Tetragonal Mg4La2AlInO2 from first principles

Mg4La2AlInO2 was derived from Ca2LaAlO (P4/mmm) by replacing 50% of the Al by In in an ordered pattern, then replacing Ca by Mg.

The geometry is from r2SCAN (500 eV cutoff) under symmetry constraints. Values from the hybrid HSE06, PBEsol and the machine-learned potential MACE-MPA-0 follow a separate relaxation.

Computing times, on virtual CPUs of a shared AMD EPYC server
Method | k-points | One run
r2SCAN | 6×6×6 | 45 s on 1 CPU
PBEsol | 6×6×6 | 20 s on 1 CPU
r2SCAN (second run) | 6×6×6 | 31 s on 1 CPU
HSE06 | 6×6×6 | 40 s on 6 CPUs
HISS | 6×6×6 | 2.1 min on 6 CPUs
MACE-MPA-0 | n/a | under 1 s on 1 CPU
One run is the wall time to compute the 10-atom cell from scratch, at fixed geometry with those k-points, plus any analysis of its bands, orbitals and charges, which differs between methods.

A machine-learned potential finds that this structure, once disturbed, distorts and gains at least 41 meV per atom. HSE06 tends to make a metal's bands too wide and its moments too large, so a GGA is often nearer to measurement. The density of states is a broadened average over interpolated bands, and can be 20% or more from the value at the Fermi level itself.

The crystal is tetragonal, I4/mmm (No. 139), with a = 6.496 Å, c = 9.733 Å. Its sites are O 4d (0, 1/2, 1/4); In 2a (0, 0, 0); Al 2b (0, 0, 1/2); Mg 8f (1/4, 1/4, 1/4); La 4c (0, 1/2, 0).

At 0 K, r2SCAN finds it unstable, with imaginary vibration at the zone centre (down to 62i cm⁻¹).

Property | Method and value
Formation energy (eV/atom) | r2SCAN gives −1.152, HSE06 gives −1.111, PBEsol gives −1.094, MACE-MPA-0 gives −1.196
Volume per atom (Å³) | r2SCAN gives 20.53, HSE06 gives 20.48, PBEsol gives 20.17, MACE-MPA-0 gives 20.02
Bulk modulus (GPa) | HSE06 gives 69, PBEsol gives 68, MACE-MPA-0 gives 57
Density of states at E_F (states/eV per atom) | r2SCAN gives 0.21, HSE06 gives 0.16, PBEsol gives 0.23
Shear modulus (GPa) | HSE06 gives 47, PBEsol gives 44, MACE-MPA-0 gives 43
Debye temperature from elasticity (K) | HSE06 gives 390, PBEsol gives 380, MACE-MPA-0 gives 373

It has no band gap in r2SCAN. It has none in HSE06 or HISS either.